Relaxed structures: Ba2MgB6O12

In Ba2MgB6O12, every Mg atom was replaced by Zn or Cd. Each began in the structure of Ba2MgB6O12, and the atoms and the lattice relaxed within its symmetry.

Ba2CdB6O12 (R-3), relaxed in PBE (VASP):
{"group": "R-3", "cell": {"a": 7.232, "c": 17.852}, "sites": [["B", "18f", 0.0479, 0.218, 0.5857], ["Ba", "6c", 0, 0, 0.2063], ["Cd", "3a", 0, 0, 0], ["O", "18f", 0.0001, 0.7511, 0.0857], ["O", "18f", 0.0458, 0.2108, 0.4127]]}

Ba2CdB6O12 (R-3), held on the lattice of Ba2MgB6O12, relaxed in PBE (VASP):
{"group": "R-3", "cell": {"a": 7.151, "c": 17.068}, "sites": [["B", "18f", 0.0467, 0.2193, 0.5864], ["Ba", "6c", 0, 0, 0.2108], ["Cd", "3a", 0, 0, 0], ["O", "18f", 0.0045, 0.2516, 0.9134], ["O", "18f", 0.0446, 0.2121, 0.4109]]}
